Relaxed structures from a DFT study of Hg on Ga's site in GaN (P63mc)

They can include metastable forms and reference structures, such as a clean host or a free molecule. Learned potentials proposed many of the starting structures, and made any amorphous part.

A periodic cell (Ga35HgN36, charge +1, net moment 2 μB), relaxed in DD-RSH-CAM:
72
Lattice="9.5516 0 0 4.7758 8.2719 0 0 0 10.3689" pbc="T T T"
Hg 9.682 1.814 0.015
Ga 6.334 1.877 0.027
Ga 7.921 4.635 0.025
Ga 11.193 4.619 0.024
Ga 12.751 7.298 0.021
N 3.177 1.838 1.945
N 4.771 4.597 1.949
N 6.364 7.359 1.948
N 9.553 7.354 1.947
N 6.358 1.847 1.962
N 7.948 4.608 1.965
N 11.142 4.598 1.962
N 12.737 7.358 1.959
N 9.52 1.871 2.203
Ga 1.627 0.9 2.623
Ga 4.768 0.916 2.59
Ga 7.901 0.901 2.641
Ga 3.185 3.677 2.595
Ga 6.359 3.687 2.603
Ga 9.539 3.75 2.65
Ga 4.779 6.433 2.594
Ga 7.961 6.448 2.594
Ga 11.139 6.44 2.597
N 4.779 0.921 4.536
N 3.19 3.683 4.54
N 6.368 3.686 4.547
N 4.78 6.433 4.538
N 7.967 6.443 4.538
N 11.146 6.44 4.542
N 1.599 0.921 4.564
N 7.952 0.918 4.58
N 9.554 3.7 4.587
Ga 9.554 1.847 5.176
Ga 3.201 1.85 5.175
Ga 6.355 1.852 5.178
Ga 4.777 4.599 5.187
Ga 7.948 4.613 5.185
Ga 11.161 4.608 5.185
Ga 6.371 7.34 5.174
Ga 12.741 7.339 5.177
Ga 9.555 7.359 5.182
N 3.206 1.842 7.116
N 6.364 1.845 7.124
N 4.776 4.589 7.142
N 7.95 4.594 7.13
N 11.154 4.594 7.135
N 6.372 7.322 7.112
N 9.557 7.349 7.136
N 12.74 7.335 7.125
N 9.564 1.828 7.152
Ga 1.635 0.886 7.709
Ga 7.949 0.906 7.689
Ga 9.55 3.687 7.709
Ga 4.786 0.915 7.764
Ga 3.188 3.67 7.77
Ga 6.368 3.676 7.771
Ga 4.781 6.426 7.766
Ga 7.967 6.428 7.77
Ga 11.147 6.43 7.765
N 1.807 0.778 9.618
N 7.771 0.815 9.647
N 4.814 0.912 9.72
N 3.191 3.667 9.732
N 6.374 3.683 9.733
N 9.541 3.902 9.669
N 4.789 6.431 9.729
N 7.988 6.426 9.721
N 11.156 6.434 9.725
Ga 3.234 1.829 10.361
Ga 4.779 4.594 10.367
Ga 6.403 7.309 10.362
Ga 9.562 7.352 10.364

A periodic cell (Ga35HgN36, charge -1), relaxed in DD-RSH-CAM:
72
Lattice="9.5516 0 0 4.7758 8.2719 0 0 0 10.3689" pbc="T T T"
Hg 9.576 1.856 0.051
N 4.778 4.593 1.948
N 9.554 7.351 1.946
N 3.184 1.833 1.952
N 6.372 1.835 1.952
N 7.964 4.593 1.956
N 11.143 4.593 1.954
N 6.37 7.353 1.955
N 12.738 7.353 1.952
N 9.553 1.836 2.25
Ga 1.608 0.909 2.636
Ga 4.779 0.918 2.58
Ga 7.948 0.909 2.632
Ga 3.183 3.672 2.581
Ga 6.373 3.672 2.582
Ga 9.554 3.691 2.636
Ga 4.778 6.436 2.583
Ga 7.963 6.433 2.582
Ga 11.147 6.433 2.58
N 4.784 0.917 4.534
N 3.194 3.68 4.535
N 6.373 3.68 4.536
N 4.784 6.433 4.536
N 7.972 6.439 4.535
N 11.148 6.439 4.535
N 1.627 0.907 4.587
N 7.941 0.906 4.585
N 9.56 3.71 4.588
Ga 3.205 1.844 5.187
Ga 6.362 1.844 5.186
Ga 9.558 1.84 5.152
Ga 4.783 4.598 5.181
Ga 7.957 4.608 5.187
Ga 11.161 4.608 5.187
Ga 6.378 7.342 5.187
Ga 12.739 7.343 5.187
Ga 9.559 7.355 5.188
N 3.203 1.848 7.122
N 6.354 1.847 7.121
N 9.555 1.837 7.117
N 4.778 4.593 7.136
N 7.942 4.601 7.122
N 11.165 4.602 7.122
N 6.368 7.329 7.122
N 12.74 7.331 7.122
N 9.554 7.351 7.143
Ga 1.608 0.909 7.743
Ga 7.95 0.91 7.745
Ga 9.553 3.692 7.742
Ga 4.779 0.923 7.792
Ga 3.186 3.674 7.778
Ga 6.37 3.674 7.778
Ga 4.778 6.432 7.778
Ga 7.959 6.43 7.792
Ga 11.151 6.43 7.792
N 1.785 0.807 9.628
N 7.798 0.823 9.632
N 9.554 3.902 9.627
N 4.786 0.927 9.738
N 3.19 3.677 9.735
N 6.374 3.678 9.733
N 4.782 6.435 9.733
N 7.964 6.435 9.736
N 11.158 6.436 9.737
Ga 9.559 7.355 10.349
Ga 3.198 1.825 10.356
Ga 6.374 1.827 10.355
Ga 4.781 4.597 10.36
Ga 7.971 4.61 10.358
Ga 11.143 4.612 10.357
Ga 6.386 7.353 10.358
Ga 12.731 7.361 10.355

A periodic cell (Ga35HgN36, net moment 1 μB), relaxed in DD-RSH-CAM:
72
Lattice="9.5516 0 0 4.7758 8.2719 0 0 0 10.3689" pbc="T T T"
Ga 6.343 1.878 0.024
Ga 7.96 4.628 0.001
Ga 6.393 7.333 0.003
Ga 12.752 7.308 0.021
Hg 9.634 1.889 0.066
N 4.773 4.593 1.949
N 11.135 4.593 1.95
N 9.553 7.352 1.944
N 3.178 1.832 1.951
N 6.37 1.837 1.963
N 7.961 4.596 1.957
N 6.368 7.353 1.958
N 12.736 7.355 1.962
N 9.542 1.833 2.238
Ga 1.606 0.903 2.645
Ga 4.772 0.914 2.588
Ga 3.178 3.674 2.584
Ga 6.369 3.681 2.592
Ga 9.546 3.697 2.645
Ga 4.779 6.432 2.592
Ga 7.963 6.435 2.589
Ga 11.139 6.431 2.588
Ga 7.939 0.906 2.654
N 4.781 0.921 4.537
N 3.191 3.681 4.533
N 6.368 3.681 4.54
N 4.779 6.432 4.54
N 7.967 6.438 4.536
N 11.147 6.438 4.537
N 1.616 0.91 4.591
N 7.943 0.91 4.598
N 9.556 3.705 4.59
Ga 3.2 1.848 5.181
Ga 6.358 1.848 5.184
Ga 9.557 1.844 5.164
Ga 4.778 4.597 5.182
Ga 7.952 4.608 5.184
Ga 11.159 4.606 5.182
Ga 6.375 7.34 5.182
Ga 12.737 7.339 5.184
Ga 9.555 7.355 5.177
N 3.2 1.847 7.121
N 6.353 1.847 7.13
N 9.558 1.841 7.137
N 4.773 4.593 7.138
N 7.94 4.604 7.12
N 11.162 4.602 7.122
N 6.367 7.329 7.119
N 12.737 7.332 7.128
N 9.552 7.351 7.133
Ga 1.615 0.901 7.725
Ga 7.953 0.912 7.691
Ga 9.55 3.706 7.73
Ga 4.773 0.918 7.77
Ga 3.183 3.674 7.773
Ga 6.367 3.681 7.772
Ga 4.781 6.43 7.772
Ga 7.959 6.432 7.782
Ga 11.142 6.43 7.773
N 1.778 0.796 9.628
N 7.767 0.804 9.629
N 9.541 3.902 9.628
N 4.804 0.92 9.726
N 3.184 3.676 9.732
N 6.374 3.69 9.731
N 4.79 6.432 9.731
N 7.969 6.441 9.729
N 11.158 6.456 9.727
Ga 3.209 1.837 10.367
Ga 4.775 4.595 10.367
Ga 11.151 4.621 10.363
Ga 9.553 7.351 10.36
